Orthorhombic Cs2CdClI3 from first principles

This crystal was derived from Cs2CaClI3 (Immm) by replacing Ca by Cd.

Method
r2SCAN: meta-GGA DFT (VASP), gave the structure
HSE06: hybrid DFT (Quantum ESPRESSO), at the r2SCAN geometry
PBEsol: plane-wave DFT (VASP), relaxed for itself

Computing times, on virtual CPUs of a shared Intel Xeon server
Method | k-points | One run
r2SCAN (VASP) | 5×5×5 | not given
PBEsol (VASP) | 5×5×5 | not given
mBJ (VASP) | 5×5×5 | not given
HSE06 (Quantum ESPRESSO) | 3×3×3 | 14 min on 16 CPUs
One run is the wall time to compute the 7-atom cell from scratch, at fixed geometry with those k-points, plus any analysis of its bands, orbitals and charges, which differs between methods.

The HSE06 k-mesh misses a band edge, which was reached by a step of 0.14 eV along the r2SCAN bands. Spin-orbit coupling is left out of the properties listed below, though the crystal holds I. The formation energy's elemental references include the I2 molecule.

Structure
The crystal is orthorhombic (Immm). Its primitive cell in extended XYZ format, in Å:
7
Lattice="-5.447 0 0 0 5.9519 0 2.7235 -2.976 -9.5344" pbc="T T T"
Cl -2.723 0 0
Cd 0 0 0
I 0 2.976 0
I -2.723 2.976 -6.556
I 0 0 -2.978
Cs -2.723 2.976 -2.646
Cs 0 0 -6.888

Properties
Property | r2SCAN | HSE06 | PBEsol
Band gap (eV) | 2.36 | 2.78 | 1.90
Formation energy (eV/atom) | −1.580 | n/a | −1.396
Volume per atom (Å³) | 44.16 | n/a | 42.17
Bulk modulus (GPa) | 15 | n/a | 15
Harmonic-mean electron mass (m_e) | 0.464 | n/a | 0.436
Shear modulus (GPa) | 5 | n/a | 5

In r2SCAN the gap is indirect; the valence edge is mainly I p; the conduction edge is mainly Cd s and I p. mBJ in the program VASP disagrees on the harmonic-mean electron mass, giving 0.581 m_e.

Stability
At 0 K, PBEsol finds no imaginary vibration at the zone centre, though the machine-learned potential PET-OMat-S finds a vibration that is very soft or unstable.